Relaxed structures: Mg2AsI

Films of Mg2AsI with (11-20) faces were cut to different thicknesses. Each has the bulk's composition, and bare surfaces. Indices refer to the conventional cell of the ordered crystal (R3m). The in-plane lattice was held at the bulk's, and all atoms relaxed.

The (11-20) surface of Mg2AsI (R3m), 4.5 Å film, relaxed in PBE (VASP):
8
Lattice="8.1094 0.0021 0 -2.4558 7.3259 0 0 0 15.2307" pbc="T T F"
As -1.044 6.224 6.094
I 4.397 2.565 6.621
Mg 1.016 7.216 7.077
Mg -0.985 4.143 7.54
Mg 0.243 0.48 7.691
Mg 2.243 3.553 8.154
I 3.169 6.228 8.61
As 0.184 2.561 9.136

The (11-20) surface of Mg2AsI (R3m), 6.7 Å film, relaxed in PBE (VASP):
12
Lattice="8.1094 0.0021 0 -2.4558 7.3259 0 0 0 17.4613" pbc="T T F"
As -1.375 6.379 6.255
I 4.326 2.665 6.529
Mg 3.286 0.047 6.792
Mg -0.704 4.101 7.061
As 0.32 2.471 8.731
Mg 2.65 3.449 8.731
I 2.916 6.368 8.731
Mg -1.89 7.124 8.731
Mg -0.704 4.101 10.401
Mg 3.286 0.047 10.669
I 4.326 2.665 10.932
As -1.375 6.379 11.206

The (11-20) surface of Mg2AsI (R3m), 8.9 Å film, relaxed in PBE (VASP):
16
Lattice="8.1094 0.0021 0 -2.4558 7.3259 0 0 0 19.692" pbc="T T F"
As -1.261 6.176 6.129
I 4.261 2.59 6.724
Mg 0.87 7.296 6.679
Mg 0.457 0.178 8.205
Mg -0.726 4.735 8.161
I 2.985 6.198 8.582
Mg 2.518 3.259 8.8
As 0.118 2.538 9.208
As -1.11 6.201 10.484
Mg 1.291 6.922 10.892
I 4.212 2.535 11.11
Mg 0.502 1.072 11.531
Mg -0.771 3.84 11.487
Mg 2.098 3.633 13.013
I 3.033 6.253 12.968
As -0.033 2.514 13.563

The (11-20) surface of Mg2AsI (R3m), 11.2 Å film, relaxed in PBE (VASP):
20
Lattice="8.1094 0.0021 0 -2.4558 7.3259 0 0 0 21.9226" pbc="T T F"
As -1.362 6.484 6.222
I 4.322 2.711 6.594
Mg 3.316 0.067 6.808
Mg -0.841 4.268 7.253
Mg -1.881 7.312 8.645
Mg 2.514 3.443 8.658
I 2.904 6.367 8.746
As 0.183 2.553 8.764
I 4.21 2.638 10.961
Mg -0.446 3.741 10.961
As -1.294 6.205 10.961
Mg 1.05 7.1 10.961
As 0.183 2.553 13.158
I 2.904 6.367 13.177
Mg 2.514 3.443 13.265
Mg -1.881 7.312 13.278
Mg -0.841 4.268 14.67
Mg 3.316 0.067 15.114
I 4.322 2.711 15.329
As -1.362 6.484 15.701
